Computed properties of CdZn4SeTe4 (R-3m)

The starting structure is that of ZnTe (Fm-3m), with 1/5 of the Zn replaced by Cd and 1/5 of the Te replaced by Se in one ordered arrangement.

We optimised the atoms and lattice with plane-wave r2SCAN in our DFT code, keeping the symmetry. For comparison we relaxed it with PBEsol (VASP) and the machine-learned potential MACE-MPA-0.

Computing times, on virtual CPUs of a shared Intel Xeon (Granite Rapids) server
Method | k-points | One run
r2SCAN (our DFT code) | 8×8×8 | 3.7 min on 2 CPUs
r2SCAN (VASP) | 8×8×8 | not given
PBEsol (VASP) | 8×8×8 | not given
r2SCAN+D3(BJ) (our DFT code) | 8×8×8 | 5 min on 1 CPU
MACE-MPA-0 | n/a | under 1 s on 1 CPU
One run is the wall time to compute the 10-atom cell from scratch, at fixed geometry with those k-points, plus any analysis of its bands, orbitals and charges, which differs between methods.

A machine-learned potential finds that this structure, once disturbed, distorts and gains at least 105 meV per atom. The density of states is a broadened average over interpolated bands, and can be 20% or more from the value at the Fermi level itself.

The crystal is trigonal (R-3m). Its primitive cell in fractional coordinates:
a, b, c = 4.013, 4.013, 16.945 Å; α, β, γ = 96.8°, 90°, 120°
Zn 0.3045 0.609 0.9135
Zn 0.6955 0.391 0.0865
Zn 0.0956 0.1912 0.2868
Zn 0.9044 0.8088 0.7132
Se 0 0 0
Cd 0.5 0 0.5
Te 0.3963 0.7926 0.1889
Te 0.7955 0.5911 0.3866
Te 0.2045 0.4089 0.6134
Te 0.6037 0.2074 0.8111

Method | Formation energy (eV/atom) | Volume per atom (Å³) | Density of states at E_F (states/eV per atom)
r2SCAN | −0.294 | 23.41 | 0.33
PBEsol | −0.211 | 22.61 | 0.36
MACE-MPA-0 | −0.254 | 23.92 | n/a

It has no band gap in r2SCAN, and the states at the Fermi level are mainly Te p. With 11×11×11 k-points in place of 8×8×8, r2SCAN gives a density of states at E_F of 0.38 states/eV per atom.

At 0 K, MACE-MPA-0 finds it unstable, with imaginary vibration at the zone centre (down to 45i cm⁻¹).